NiAg (I41/amd)

This crystal was derived from NiCu (I41/amd; itself made from Ni by substitution) by replacing Cu by Ag.

Method
Structure relaxed by PBEsol in a DFT program. Also run on that structure: r2SCAN. Relaxed separately: the machine-learned potential PET-OMat-S.

Computing times, on virtual CPUs of a shared Intel Xeon (Granite Rapids) server
Method | k-points | One run
PBEsol | 13×13×13 | 2.3 min on 2 CPUs
r2SCAN | 13×13×13 | 2.4 min on 2 CPUs
PET-OMat-S | n/a | under 1 s on 1 CPU
One run is the wall time to compute the 4-atom cell from scratch, at fixed geometry with those k-points, plus any analysis of its bands, orbitals and charges, which differs between methods.

The density of states is a broadened average over interpolated bands, and can be 20% or more from the value at the Fermi level itself. The Fermi velocity is from interpolated bands, which at times puts it 10 to 20% too low. The spins were started parallel, and another order may lie lower.

Structure
The crystal is tetragonal (I41/amd). Its primitive cell in extended XYZ format, in Å:
4
Lattice="-1.8819 1.8819 3.8029 1.8819 -1.8819 3.8029 1.8819 1.8819 -3.8029" pbc="T T T"
Ni 0 0 3.803
Ni 1.882 0 1.901
Ag 0 0 0
Ag 0 1.882 1.901

Properties
Property | Method and value
Formation energy (eV/atom) | PBEsol gives 0.273, PET-OMat-S gives 0.265
Spin moment per atom (μB) | PBEsol gives 0.12, r2SCAN gives 0.27
Volume per atom (Å³) | PBEsol gives 13.47, PET-OMat-S gives 14.14
Density of states at E_F (states/eV per atom) | PBEsol gives 1.22, r2SCAN gives 1.01
Mean Fermi velocity (10⁵ m/s) | PBEsol gives 2.2, r2SCAN gives 2.7

It has no band gap in PBEsol, and the states at the Fermi level are mainly Ni d.

Stability
At 0 K, PET-OMat-S finds almost no stiffness against one strain. In PBEsol it is unstable against its elements.